Relaxed structures: BaCr2As2

In BaCr2As2, one Ba atom in 5 was replaced by Sr or Cs. All runs used one cell of 25 atoms, in which the atoms and the lattice relaxed.

BaCr2As2 (I4/mmm), spin-polarized, relaxed in PBE (VASP):
{"group": "I4/mmm", "cell": {"a": 3.967, "c": 13.728}, "sites": [["As", "4e", 0, 0, 0.3601], ["Ba", "2a", 0, 0, 0], ["Cr", "4d", 0, 0.5, 0.25]]}

Sr substituting for Ba in BaCr2As2 (I4/mmm), 1 in 5, spin-polarized, relaxed in PBE (VASP):
{"group": "I4/m", "cell": {"a": 8.851, "c": 13.63}, "sites": [["As", "4e", 0, 0, 0.3604], ["As", "16i", 0.0989, 0.2981, 0.1385], ["Ba", "8h", 0.1008, 0.3001, 0.5], ["Cr", "4d", 0, 0.5, 0.25], ["Cr", "16i", 0.1007, 0.7993, 0.2504], ["Sr", "2a", 0, 0, 0]]}

Cs substituting for Ba in BaCr2As2 (I4/mmm), 1 in 5, spin-polarized, relaxed in PBE (VASP):
{"group": "I4/m", "cell": {"a": 8.812, "c": 14.108}, "sites": [["As", "4e", 0, 0, 0.3606], ["As", "16i", 0.1018, 0.3041, 0.1427], ["Ba", "8h", 0.1085, 0.3031, 0.5], ["Cr", "4d", 0, 0.5, 0.25], ["Cr", "16i", 0.0986, 0.8021, 0.2496], ["Cs", "2a", 0, 0, 0]]}
